Relaxed structures: SiO2

In SiO2, every Si atom was replaced by Ti, Ge or Sn. Each began in the structure of SiO2, and the atoms and the lattice relaxed within its symmetry.

TiO2 (Fd-3m), relaxed in r2SCAN (VASP):
{"group": "Fd-3m", "origin": 2, "cell": {"a": 8.36}, "sites": [["O", "16d", 0, 0, 0.5], ["Ti", "8b", 0.125, 0.125, 0.625]]}

TiO2 (Fd-3m), relaxed in LDA (VASP):
{"group": "Fd-3m", "origin": 2, "cell": {"a": 8.301}, "sites": [["O", "16d", 0, 0, 0.5], ["Ti", "8b", 0.125, 0.125, 0.625]]}
